Relaxed structures: GaP

In GaP, one Ga atom in 16 was replaced by Be, Zr or Hf. All runs used one cell of 32 atoms, in which the atoms and the lattice relaxed.

GaP (F-43m), relaxed in r2SCANh:
{"group": "F-43m", "cell": {"a": 5.444}, "sites": [["Ga", "4a", 0, 0, 0], ["P", "4c", 0.25, 0.25, 0.25]]}

Be substituting for Ga in GaP (F-43m), 1 in 16, relaxed in r2SCAN:
{"group": "I-43m", "cell": {"a": 10.836}, "sites": [["Be", "2a", 0, 0, 0], ["Ga", "6b", 0, 0, 0.5], ["Ga", "24g", 0.0019, 0.247, 0.247], ["P", "8c", 0.1173, 0.1173, 0.1173], ["P", "24g", 0.1252, 0.3742, 0.3742]]}

Be substituting for Ga in GaP (F-43m), 1 in 16, relaxed in PBEsol:
{"group": "I-43m", "cell": {"a": 10.806}, "sites": [["Be", "2a", 0, 0, 0], ["Ga", "6b", 0, 0, 0.5], ["Ga", "24g", 0.0021, 0.2468, 0.2468], ["P", "8c", 0.1165, 0.1165, 0.1165], ["P", "24g", 0.1252, 0.3741, 0.3741]]}

Zr substituting for Ga in GaP (F-43m), 1 in 16, spin-polarized, relaxed in r2SCAN:
{"group": "I-43m", "cell": {"a": 10.975}, "sites": [["Ga", "6b", 0, 0, 0.5], ["Ga", "24g", 0.0002, 0.2529, 0.2529], ["P", "8c", 0.1327, 0.1327, 0.1327], ["P", "24g", 0.1236, 0.1236, 0.6252], ["Zr", "2a", 0, 0, 0]]}

Zr substituting for Ga in GaP (F-43m), 1 in 16, spin-polarized, relaxed in PBEsol:
{"group": "I-43m", "cell": {"a": 10.942}, "sites": [["Ga", "6b", 0, 0, 0.5], ["Ga", "24g", 0, 0.2528, 0.7472], ["P", "8c", 0.1322, 0.1322, 0.1322], ["P", "24g", 0.1236, 0.1236, 0.6252], ["Zr", "2a", 0, 0, 0]]}

Zr substituting for Ga in GaP (F-43m), 1 in 16, spin-polarized, relaxed in r2SCANh:
{"group": "I-43m", "cell": {"a": 10.96}, "sites": [["Ga", "6b", 0, 0, 0.5], ["Ga", "24g", 0.0002, 0.253, 0.253], ["P", "8c", 0.1328, 0.1328, 0.1328], ["P", "24g", 0.1236, 0.1236, 0.6253], ["Zr", "2a", 0, 0, 0]]}

Hf substituting for Ga in GaP (F-43m), 1 in 16, spin-polarized, relaxed in r2SCAN:
{"group": "I-43m", "cell": {"a": 10.966}, "sites": [["Ga", "6b", 0, 0, 0.5], ["Ga", "24g", 0.0001, 0.2527, 0.7473], ["Hf", "2a", 0, 0, 0], ["P", "8c", 0.1312, 0.1312, 0.1312], ["P", "24g", 0.1238, 0.1238, 0.6251]]}

Hf substituting for Ga in GaP (F-43m), 1 in 16, spin-polarized, relaxed in PBEsol:
{"group": "I-43m", "cell": {"a": 10.935}, "sites": [["Ga", "6b", 0, 0, 0.5], ["Ga", "24g", 0.0003, 0.2526, 0.7474], ["Hf", "2a", 0, 0, 0], ["P", "8c", 0.131, 0.131, 0.131], ["P", "24g", 0.1238, 0.1238, 0.6251]]}
